Relaxed structures: NbWS2Se2

The amount of Br in NbWS2Se2 was varied, by putting it in place of one Se atom in cells of 24 and 12 atoms. In each cell the atoms and the lattice relaxed.

Br substituting for Se in NbWS2Se2 (P-6m2), 12.5% Br, relaxed in PBE+D3(BJ) (GPAW):
{"group": "P3m1", "cell": {"a": 6.548, "c": 12.431}, "sites": [["Br", "1a", 0, 0, 0.139], ["Nb", "1b", "1/3", "2/3", 0.9976], ["Nb", "3d", 0.349, 0.1745, 0.998], ["S", "1b", "1/3", "2/3", 0.3776], ["S", "1b", "1/3", "2/3", 0.6244], ["S", "3d", 0.333, 0.1665, 0.6245], ["S", "3d", 0.3338, 0.1669, 0.3777], ["Se", "1a", 0, 0, 0.8656], ["Se", "3d", 0.0002, 0.5001, 0.8575], ["Se", "3d", 0.0015, 0.5007, 0.1393], ["W", "1a", 0, 0, 0.501], ["W", "3d", 0.0001, 0.5, 0.5012]]}

Br substituting for Se in NbWS2Se2 (P-6m2), 25% Br, relaxed in PBE+D3(BJ) (GPAW):
12
Lattice="3.265 0 0 -1.6325 2.8276 0 0 0 24.99" pbc="T T T"
Br 1.633 0.943 1.75
S 0 1.885 4.778
W 1.633 0.943 6.313
S 0 1.885 7.854
Se 1.633 0.943 10.772
Nb 0 1.885 12.512
Se 1.633 0.943 14.248
S 0 1.885 17.17
W 1.633 0.943 18.708
S 0 1.885 20.243
Se 1.633 0.943 23.181
Nb 0 1.885 24.905
